Relaxed structures: InAl2P2As

In InAl2P2As, one P atom in 8 (next to 4 Al) was replaced by Si, S or Ge. All runs used one cell of 24 atoms, in which the atoms and the lattice relaxed.

Si substituting for P (next to 4 Al) in InAl2P2As (P3m1), 1 in 8, relaxed in PBEsol (GPAW):
{"group": "P3m1", "cell": {"a": 7.994, "c": 9.968}, "sites": [["Al", "1a", 0, 0, 0.3401], ["Al", "1c", "2/3", "1/3", 0.6497], ["Al", "3d", 0.1676, 0.3351, 0.6511], ["Al", "3d", 0.5013, 0.0026, 0.3411], ["As", "1c", "2/3", "1/3", 0.8961], ["As", "3d", 0.1697, 0.3395, 0.8997], ["In", "1b", "1/3", "2/3", 0.0221], ["In", "3d", 0.3339, 0.167, 0.0102], ["P", "1b", "1/3", "2/3", 0.2736], ["P", "3d", 0.0002, 0.5001, 0.58], ["P", "3d", 0.3341, 0.1671, 0.2635], ["Si", "1a", 0, 0, 0.5819]]}

S substituting for P (next to 4 Al) in InAl2P2As (P3m1), 1 in 8, spin-polarized, relaxed in PBEsol (GPAW):
{"group": "P3m1", "cell": {"a": 8.033, "c": 9.763}, "sites": [["Al", "1a", 0, 0, 0.3359], ["Al", "1c", "2/3", "1/3", 0.6543], ["Al", "3d", 0.0024, 0.5012, 0.3377], ["Al", "3d", 0.1715, 0.343, 0.6517], ["As", "1c", "2/3", "1/3", 0.9043], ["As", "3d", 0.1649, 0.3298, 0.8998], ["In", "1b", "1/3", "2/3", 0.0038], ["In", "3d", 0.3329, 0.1665, 0.0115], ["P", "1b", "1/3", "2/3", 0.2647], ["P", "3d", 0.3327, 0.1663, 0.2713], ["P", "3d", 0.5012, 0.0024, 0.5801], ["S", "1a", 0, 0, 0.5808]]}

Ge substituting for P (next to 4 Al) in InAl2P2As (P3m1), 1 in 8, relaxed in PBEsol (GPAW):
{"group": "P3m1", "cell": {"a": 8.002, "c": 9.974}, "sites": [["Al", "1a", 0, 0, 0.3379], ["Al", "1c", "2/3", "1/3", 0.65], ["Al", "3d", 0.1688, 0.3377, 0.6524], ["Al", "3d", 0.5013, 0.0026, 0.3408], ["As", "1c", "2/3", "1/3", 0.8958], ["As", "3d", 0.17, 0.3399, 0.9003], ["Ge", "1a", 0, 0, 0.5818], ["In", "1b", "1/3", "2/3", 0.0228], ["In", "3d", 0.3344, 0.1672, 0.0096], ["P", "1b", "1/3", "2/3", 0.2741], ["P", "3d", 0.3345, 0.1673, 0.2629], ["P", "3d", 0.5, 0.0001, 0.5798]]}
